Computed properties of Nb2Co4AlGa (I-4m2)

Nb2Co4AlGa was modelled from NbCo2Ga (Fm-3m) by making a 1 + 1 superlattice of Ga and Al (001) planes, then rearranging the Al and Nb atoms into a pattern of space group I-4m2.

Structure relaxed by r2SCAN in the program VASP. Also run on that structure: OFR2 (VASP). Relaxed separately: PBEsol (VASP) and the machine-learned potential PET-OMat-S.

Computing times, on virtual CPUs of a shared Intel Xeon server
Method | k-points | One run
r2SCAN (VASP) | 6×6×6 | not given
r2SCAN (GPAW) | 6×6×6 | 12 min on 8 CPUs
PBEsol (VASP) | 6×6×6 | not given
OFR2 (VASP) | 6×6×6 | not given
PET-OMat-S | n/a | under 1 s on 1 CPU
PBEsol+DMFT (w2dynamics) | 6×6×6 | not given
One run is the wall time to compute the 16-atom cell from scratch, at fixed geometry with those k-points, plus any analysis of its bands, orbitals and charges, which differs between methods. DMFT's k-points and times are for primitive cells, which can have fewer atoms, and one run covers its bands and all the iterations of its loop.

The properties listed below are for a state with no moment on Co. OFR2 is an orbital-free form of r2SCAN, made for metals, which takes the density's Laplacian in place of the kinetic energy density. The density of states is a broadened average over interpolated bands, and can be 20% or more from the value at the Fermi level itself. A review of the runs doubts the formation energy from r2SCAN (VASP) and OFR2 (VASP), as a missing or small moment may come from starting with too little spin, or none.

data_Nb2Co4AlGa
_symmetry_space_group_name_H-M 'I-4m2'
_symmetry_Int_Tables_number 119
_cell_length_a 5.537
_cell_length_b 5.537
_cell_length_c 13.302
_cell_angle_alpha 90
_cell_angle_beta 90
_cell_angle_gamma 90
loop_
_atom_site_label
_atom_site_fract_x
_atom_site_fract_y
_atom_site_fract_z
Co1 0.2414 0.2468 0.1341
Nb1 0.5 0 0.0031
Ga1 0 0 0.2571
Al1 0 0 0
Nb2 0 0 0.5
Al2 0 0.5 0.25
Nb3 0.5 0 0.25

Formation energy (eV/atom): r2SCAN gives −0.179, PBEsol gives −0.300, PET-OMat-S gives −0.249
Volume per atom (Å³): r2SCAN gives 12.75, PBEsol gives 12.59, PET-OMat-S gives 13.15
Bulk modulus (GPa): PET-OMat-S gives 184
Density of states within 0.4 eV of E_F (states/eV per atom): r2SCAN gives 0.67, PBEsol gives 0.76, OFR2 gives 0.73

It has no band gap in r2SCAN, and the states at the Fermi level are mainly Co d and Nb d. Dynamical mean-field theory (PBEsol+DMFT in w2dynamics; U = 7.3 eV and J = 0.88 eV on Co d; U = 3 eV and J = 0.48 eV on Nb d) describes the paramagnet at 600 K. Such results depend on U and J. The paramagnet is a Fermi liquid. It has a mass enhancement of 1.3 and no large unscreened d moment.

At 0 K, PET-OMat-S finds no imaginary vibration in a supercell of 64 atoms. In r2SCAN another ordering, of space group P4/mmm, lies 254 meV/atom lower.